Relaxed structures: K2ZrMoO6

In K2ZrMoO6 at 6 GPa, every O atom was replaced by S or Se. Each began in the structure of K2ZrMoO6, and the atoms and the lattice relaxed at 6 GPa within its symmetry.

K2ZrMoO6 (P4/mmm), at 6 GPa, relaxed in PBE (VASP):
{"group": "P4/mmm", "cell": {"a": 4.023, "c": 8.093}, "sites": [["K", "2h", 0.5, 0.5, 0.2475], ["Mo", "1b", 0, 0, 0.5], ["O", "2e", 0, 0.5, 0.5], ["O", "2f", 0, 0.5, 0], ["O", "2g", 0, 0, 0.2709], ["Zr", "1a", 0, 0, 0]]}

K2ZrMoO6 (P4/mmm), at 6 GPa, relaxed in SCAN (VASP):
{"group": "P4/mmm", "cell": {"a": 3.992, "c": 8.02}, "sites": [["K", "2h", 0.5, 0.5, 0.2472], ["Mo", "1b", 0, 0, 0.5], ["O", "2e", 0, 0.5, 0.5], ["O", "2f", 0, 0.5, 0], ["O", "2g", 0, 0, 0.2709], ["Zr", "1a", 0, 0, 0]]}

K2ZrMoS6 (P4/mmm), at 6 GPa, relaxed in PBE (VASP):
{"group": "P4/mmm", "cell": {"a": 4.806, "c": 9.554}, "sites": [["K", "2h", 0.5, 0.5, 0.2481], ["Mo", "1b", 0, 0, 0.5], ["S", "2e", 0, 0.5, 0.5], ["S", "2f", 0, 0.5, 0], ["S", "2g", 0, 0, 0.2597], ["Zr", "1a", 0, 0, 0]]}

K2ZrMoS6 (P4/mmm), at 6 GPa, relaxed in SCAN (VASP):
{"group": "P4/mmm", "cell": {"a": 4.789, "c": 9.52}, "sites": [["K", "2h", 0.5, 0.5, 0.2489], ["Mo", "1b", 0, 0, 0.5], ["S", "2e", 0, 0.5, 0.5], ["S", "2f", 0, 0.5, 0], ["S", "2g", 0, 0, 0.2603], ["Zr", "1a", 0, 0, 0]]}

K2ZrMoS6 (P4/mmm), at 6 GPa, relaxed in PBEsol (SIESTA):
{"group": "P4/mmm", "cell": {"a": 4.761, "c": 9.472}, "sites": [["K", "2h", 0.5, 0.5, 0.2484], ["Mo", "1b", 0, 0, 0.5], ["S", "2e", 0, 0.5, 0.5], ["S", "2f", 0, 0.5, 0], ["S", "2g", 0, 0, 0.2587], ["Zr", "1a", 0, 0, 0]]}

K2ZrMoSe6 (P4/mmm), at 6 GPa, relaxed in PBE (VASP):
{"group": "P4/mmm", "cell": {"a": 5.029, "c": 9.996}, "sites": [["K", "2h", 0.5, 0.5, 0.2453], ["Mo", "1b", 0, 0, 0.5], ["Se", "2e", 0, 0.5, 0.5], ["Se", "2f", 0, 0.5, 0], ["Se", "2g", 0, 0, 0.2574], ["Zr", "1a", 0, 0, 0]]}

K2ZrMoSe6 (P4/mmm), at 6 GPa, relaxed in SCAN (VASP):
{"group": "P4/mmm", "cell": {"a": 5.005, "c": 9.942}, "sites": [["K", "2h", 0.5, 0.5, 0.2464], ["Mo", "1b", 0, 0, 0.5], ["Se", "2e", 0, 0.5, 0.5], ["Se", "2f", 0, 0.5, 0], ["Se", "2g", 0, 0, 0.2581], ["Zr", "1a", 0, 0, 0]]}

K2ZrMoSe6 (P4/mmm), at 6 GPa, relaxed in PBEsol (SIESTA):
{"group": "P4/mmm", "cell": {"a": 4.991, "c": 9.934}, "sites": [["K", "2h", 0.5, 0.5, 0.2458], ["Mo", "1b", 0, 0, 0.5], ["Se", "2e", 0, 0.5, 0.5], ["Se", "2f", 0, 0.5, 0], ["Se", "2g", 0, 0, 0.2567], ["Zr", "1a", 0, 0, 0]]}
